Relaxed structures: PdHgPb4

A uniaxial stress strained PdHgPb4 along [001]. Positive strain is tensile. The atoms and the rest of the lattice relaxed, so that the only stress is the imposed one.

PdHgPb4 (I422), relaxed in r2SCAN (VASP):
{"group": "I422", "cell": {"a": 7.439, "c": 5.724}, "sites": [["Hg", "2a", 0, 0, 0], ["Pb", "8j", 0.1594, 0.3406, 0.75], ["Pd", "2b", 0, 0, 0.5]]}

PdHgPb4 (I422), relaxed in AM05 (VASP):
{"group": "I422", "cell": {"a": 7.362, "c": 5.662}, "sites": [["Hg", "2a", 0, 0, 0], ["Pb", "8j", 0.159, 0.341, 0.75], ["Pd", "2b", 0, 0, 0.5]]}

PdHgPb4 (I422), relaxed in optB88-vdW (SIESTA):
{"group": "I422", "cell": {"a": 7.509, "c": 5.781}, "sites": [["Hg", "2a", 0, 0, 0], ["Pb", "8j", 0.1591, 0.3409, 0.75], ["Pd", "2b", 0, 0, 0.5]]}

PdHgPb4 (I422), -2% uniaxial strain along [001], relaxed in r2SCAN (VASP):
{"group": "I422", "cell": {"a": 7.503, "c": 5.611}, "sites": [["Hg", "2a", 0, 0, 0], ["Pb", "8j", 0.1587, 0.3413, 0.75], ["Pd", "2b", 0, 0, 0.5]]}

PdHgPb4 (I422), -2% uniaxial strain along [001], relaxed in PBE (Quantum ESPRESSO):
{"group": "I422", "cell": {"a": 7.586, "c": 5.626}, "sites": [["Hg", "2a", 0, 0, 0], ["Pb", "8j", 0.1581, 0.3419, 0.75], ["Pd", "2b", 0, 0, 0.5]]}

PdHgPb4 (I422), -2% uniaxial strain along [001], relaxed in AM05 (VASP):
{"group": "I422", "cell": {"a": 7.423, "c": 5.548}, "sites": [["Hg", "2a", 0, 0, 0], ["Pb", "8j", 0.1582, 0.3418, 0.75], ["Pd", "2b", 0, 0, 0.5]]}

PdHgPb4 (I422), -2% uniaxial strain along [001], relaxed in optB88-vdW (SIESTA):
{"group": "I422", "cell": {"a": 7.57, "c": 5.664}, "sites": [["Hg", "2a", 0, 0, 0], ["Pb", "8j", 0.1583, 0.3417, 0.75], ["Pd", "2b", 0, 0, 0.5]]}

PdHgPb4 (I422), -1% uniaxial strain along [001], relaxed in r2SCAN (VASP):
{"group": "I422", "cell": {"a": 7.471, "c": 5.668}, "sites": [["Hg", "2a", 0, 0, 0], ["Pb", "8j", 0.1591, 0.3409, 0.75], ["Pd", "2b", 0, 0, 0.5]]}

PdHgPb4 (I422), -1% uniaxial strain along [001], relaxed in PBE (Quantum ESPRESSO):
{"group": "I422", "cell": {"a": 7.555, "c": 5.684}, "sites": [["Hg", "2a", 0, 0, 0], ["Pb", "8j", 0.1584, 0.3416, 0.75], ["Pd", "2b", 0, 0, 0.5]]}

PdHgPb4 (I422), -1% uniaxial strain along [001], relaxed in AM05 (VASP):
{"group": "I422", "cell": {"a": 7.393, "c": 5.604}, "sites": [["Hg", "2a", 0, 0, 0], ["Pb", "8j", 0.1586, 0.3414, 0.75], ["Pd", "2b", 0, 0, 0.5]]}

PdHgPb4 (I422), -1% uniaxial strain along [001], relaxed in optB88-vdW (SIESTA):
{"group": "I422", "cell": {"a": 7.54, "c": 5.722}, "sites": [["Hg", "2a", 0, 0, 0], ["Pb", "8j", 0.1587, 0.3413, 0.75], ["Pd", "2b", 0, 0, 0.5]]}

PdHgPb4 (I422), +1% uniaxial strain along [001], relaxed in r2SCAN (VASP):
{"group": "I422", "cell": {"a": 7.406, "c": 5.783}, "sites": [["Hg", "2a", 0, 0, 0], ["Pb", "8j", 0.1598, 0.3402, 0.75], ["Pd", "2b", 0, 0, 0.5]]}

PdHgPb4 (I422), +1% uniaxial strain along [001], relaxed in PBE (Quantum ESPRESSO):
{"group": "I422", "cell": {"a": 7.495, "c": 5.799}, "sites": [["Hg", "2a", 0, 0, 0], ["Pb", "8j", 0.1593, 0.3407, 0.75], ["Pd", "2b", 0, 0, 0.5]]}

PdHgPb4 (I422), +1% uniaxial strain along [001], relaxed in AM05 (VASP):
{"group": "I422", "cell": {"a": 7.331, "c": 5.718}, "sites": [["Hg", "2a", 0, 0, 0], ["Pb", "8j", 0.1594, 0.3406, 0.75], ["Pd", "2b", 0, 0, 0.5]]}

PdHgPb4 (I422), +1% uniaxial strain along [001], relaxed in optB88-vdW (SIESTA):
{"group": "I422", "cell": {"a": 7.48, "c": 5.838}, "sites": [["Hg", "2a", 0, 0, 0], ["Pb", "8j", 0.1594, 0.3406, 0.75], ["Pd", "2b", 0, 0, 0.5]]}

PdHgPb4 (I422), +2% uniaxial strain along [001], other dimensions held, relaxed in r2SCAN (VASP):
{"group": "I422", "cell": {"a": 7.438, "c": 5.84}, "sites": [["Hg", "2a", 0, 0, 0], ["Pb", "8j", 0.1604, 0.3396, 0.75], ["Pd", "2b", 0, 0, 0.5]]}

PdHgPb4 (I422), +2% uniaxial strain along [001], other dimensions held, relaxed in PBE (Quantum ESPRESSO):
{"group": "I422", "cell": {"a": 7.524, "c": 5.856}, "sites": [["Hg", "2a", 0, 0, 0], ["Pb", "8j", 0.1599, 0.3401, 0.75], ["Pd", "2b", 0, 0, 0.5]]}

PdHgPb4 (I422), +2% uniaxial strain along [001], other dimensions held, relaxed in AM05 (VASP):
{"group": "I422", "cell": {"a": 7.363, "c": 5.774}, "sites": [["Hg", "2a", 0, 0, 0], ["Pb", "8j", 0.16, 0.34, 0.75], ["Pd", "2b", 0, 0, 0.5]]}

PdHgPb4 (I422), +2% uniaxial strain along [001], other dimensions held, relaxed in optB88-vdW (SIESTA):
{"group": "I422", "cell": {"a": 7.509, "c": 5.896}, "sites": [["Hg", "2a", 0, 0, 0], ["Pb", "8j", 0.16, 0.34, 0.75], ["Pd", "2b", 0, 0, 0.5]]}
